Computed properties of Pb4MgSe5 (R-3m)

This crystal was derived from Ca4MgSe5 (R-3m) by replacing Ca by Pb.

Structure relaxed by r2SCAN in our DFT code. Also run on that structure: the hybrid HSE06 (our DFT code). Relaxed separately: PBEsol (our DFT code).

Computing times, on virtual CPUs of a shared AMD EPYC server
Method | k-points | One run
r2SCAN (our DFT code) | 7×7×7 | 97 s on 1 CPU
PBEsol (our DFT code) | 7×7×7 | 56 s on 1 CPU
mTASK (VASP) | 7×7×7 | not given
HSE12 (our DFT code) | 4×4×4 | 57 s on 4 CPUs
HSE06 (our DFT code) | 4×4×4 | 49 s on 4 CPUs
One run is the wall time to compute the 10-atom cell from scratch, at fixed geometry with those k-points, plus any analysis of its bands, orbitals and charges, which differs between methods. Semilocal runs correct the energies, forces and stresses of HSE06 (our DFT code) for a coarse k-mesh, and a single run's time leaves them out.

Spin-orbit coupling is left out of the properties listed below, though the crystal holds Pb. For the thermal conductivity, force constants were fitted to randomly displaced supercells, with k-meshes of their own, for the phonons' Boltzmann equation with three-phonon, four-phonon and isotope scattering. The crystal is perfect, ordered and at its 0 K volume, and conduction and scattering by electrons are left out. With PBEsol, half of about 90 measured crystals came within a fifth and nine in ten within a factor of 1.7, not counting the softest and most anharmonic, for which no value is given. Heat that tunnels between modes is added, by Wigner's formula. The HSE06 k-mesh is coarse, which can put its gap about 0.05 eV off.

The crystal is trigonal (R-3m). Its primitive cell in fractional coordinates:
a, b, c = 4.26, 4.26, 17.78 Å; α, β, γ = 90°, 96.88°, 120°
Mg 0 0 0
Pb 0.4026 0.2013 0.6039
Pb 0.5974 0.7987 0.3961
Pb 0.7924 0.3962 0.1886
Pb 0.2076 0.6038 0.8114
Se 0 0.5 0.5
Se 0.1948 0.0974 0.2922
Se 0.8052 0.9026 0.7078
Se 0.6124 0.3062 0.9186
Se 0.3876 0.6938 0.0814

At 0 K, r2SCAN finds no imaginary vibration at the zone centre.

Method | Band gap (eV) | Formation energy (eV/atom) | Volume per atom (Å³) | Mean lattice thermal conductivity at 300 K (W/(m K))
r2SCAN | 0.59 | −0.806 | 27.67 | n/a
HSE06 | 0.70 | n/a | n/a | n/a
PBEsol | 0.15 | −0.659 | 26.80 | 1.02

In r2SCAN the gap is indirect; the valence edge is mainly Se p and Pb s. mTASK in the program VASP disagrees on the band gap, giving 1.37 eV.